Relaxed structures: CuInTe2

In CuInTe2, a fraction x of the In atoms was replaced by Al. Every composition used one cell of 8 atoms with 2 of these sites, and the atoms and the lattice relaxed.

CuInTe2 (I-42d), relaxed in PBEsol (VASP):
{"group": "I-42d", "cell": {"a": 6.182, "c": 12.394}, "sites": [["Cu", "4a", 0, 0, 0], ["In", "4b", 0, 0, 0.5], ["Te", "8d", 0.2132, 0.25, 0.125]]}

Cu2AlInTe4 (I-4), relaxed in LDA (ABINIT):
{"group": "I-4", "cell": {"a": 6.027, "c": 12.041}, "sites": [["Al", "2b", 0, 0, 0.5], ["Cu", "2a", 0, 0, 0], ["Cu", "2c", 0, 0.5, 0.25], ["In", "2d", 0, 0.5, 0.75], ["Te", "8g", 0.2246, 0.262, 0.1199]]}
